Relaxed structures: Ca3Mg2Ag

One point defect at a time was put into Ca3Mg2Ag: Ca vacancy (13-fold site); Mg-on-Ag antisite. The perfect cell has 24 atoms. Its lattice was held, and the atoms relaxed.

Ca3Mg2Ag (P4/mmm), relaxed in PBEsol (our DFT code):
{"group": "P4/mmm", "cell": {"a": 3.776, "c": 11.781}, "sites": [["Ag", "1d", 0.5, 0.5, 0.5], ["Ca", "1a", 0, 0, 0], ["Ca", "2g", 0, 0, 0.3526], ["Mg", "2h", 0.5, 0.5, 0.175]]}

Ca3Mg2Ag (P4/mmm), relaxed in optB88-vdW (SIESTA):
{"group": "P4/mmm", "cell": {"a": 3.781, "c": 11.742}, "sites": [["Ag", "1d", 0.5, 0.5, 0.5], ["Ca", "1a", 0, 0, 0], ["Ca", "2g", 0, 0, 0.3508], ["Mg", "2h", 0.5, 0.5, 0.1755]]}

A neutral Ca vacancy (13-fold site) in Ca3Mg2Ag (P4/mmm), 24-atom cell, relaxed in r2SCAN (our DFT code):
{"group": "I4/mmm", "cell": {"a": 7.648, "c": 23.829}, "sites": [["Ag", "8h", 0.2111, 0.2111, 0.5], ["Ca", "2a", 0, 0, 0], ["Ca", "4d", 0, 0.5, 0.25], ["Ca", "4e", 0, 0, 0.2666], ["Ca", "4e", 0, 0, 0.4161], ["Ca", "8g", 0, 0.5, 0.0728], ["Mg", "16m", 0.2102, 0.2102, 0.1569]]}

A neutral Ca vacancy (13-fold site) in Ca3Mg2Ag (P4/mmm), 24-atom cell, relaxed in PBEsol (our DFT code):
{"group": "I4mm", "cell": {"a": 7.553, "c": 23.561}, "sites": [["Ag", "8c", 0.21, 0.21, 0.7532], ["Ca", "2a", 0, 0, 0.2532], ["Ca", "2a", 0, 0, 0.5188], ["Ca", "2a", 0, 0, 0.6686], ["Ca", "2a", 0, 0, 0.8378], ["Ca", "2a", 0, 0, 0.9875], ["Ca", "4b", 0, 0.5, 0.0032], ["Ca", "4b", 0, 0.5, 0.1809], ["Ca", "4b", 0, 0.5, 0.3255], ["Mg", "8c", 0.2122, 0.2122, 0.4099], ["Mg", "8c", 0.2122, 0.2122, 0.0964]]}

A neutral Ca vacancy (13-fold site) in Ca3Mg2Ag (P4/mmm), 24-atom cell, relaxed in optB88-vdW (SIESTA):
{"group": "I4/mmm", "cell": {"a": 7.561, "c": 23.484}, "sites": [["Ag", "8h", 0.2136, 0.2136, 0.5], ["Ca", "2a", 0, 0, 0], ["Ca", "4d", 0, 0.5, 0.25], ["Ca", "4e", 0, 0, 0.2645], ["Ca", "4e", 0, 0, 0.415], ["Ca", "8g", 0, 0.5, 0.0731], ["Mg", "16m", 0.2136, 0.2136, 0.1563]]}

A neutral Mg-on-Ag antisite in Ca3Mg2Ag (P4/mmm), 24-atom cell, relaxed in r2SCAN (our DFT code):
{"group": "I4/mmm", "cell": {"a": 7.648, "c": 23.829}, "sites": [["Ag", "2a", 0, 0, 0], ["Ag", "4c", 0, 0.5, 0], ["Ca", "8f", 0.25, 0.25, 0.25], ["Ca", "16m", 0.2433, 0.2433, 0.076], ["Mg", "2b", 0, 0, 0.5], ["Mg", "4e", 0, 0, 0.1656], ["Mg", "4e", 0, 0, 0.3395], ["Mg", "8g", 0, 0.5, 0.1645]]}

A neutral Mg-on-Ag antisite in Ca3Mg2Ag (P4/mmm), 24-atom cell, relaxed in PBEsol (our DFT code):
{"group": "I4/mmm", "cell": {"a": 7.553, "c": 23.561}, "sites": [["Ag", "2a", 0, 0, 0], ["Ag", "4c", 0, 0.5, 0], ["Ca", "8f", 0.25, 0.25, 0.25], ["Ca", "16m", 0.243, 0.243, 0.0757], ["Mg", "2b", 0, 0, 0.5], ["Mg", "4e", 0, 0, 0.1653], ["Mg", "4e", 0, 0, 0.3395], ["Mg", "8g", 0, 0.5, 0.1639]]}

A neutral Mg-on-Ag antisite in Ca3Mg2Ag (P4/mmm), 24-atom cell, relaxed in optB88-vdW (SIESTA):
{"group": "I4/mmm", "cell": {"a": 7.561, "c": 23.484}, "sites": [["Ag", "2a", 0, 0, 0], ["Ag", "4c", 0, 0.5, 0], ["Ca", "8f", 0.25, 0.25, 0.25], ["Ca", "16m", 0.244, 0.244, 0.0764], ["Mg", "2b", 0, 0, 0.5], ["Mg", "4e", 0, 0, 0.1649], ["Mg", "4e", 0, 0, 0.3393], ["Mg", "8g", 0, 0.5, 0.1638]]}
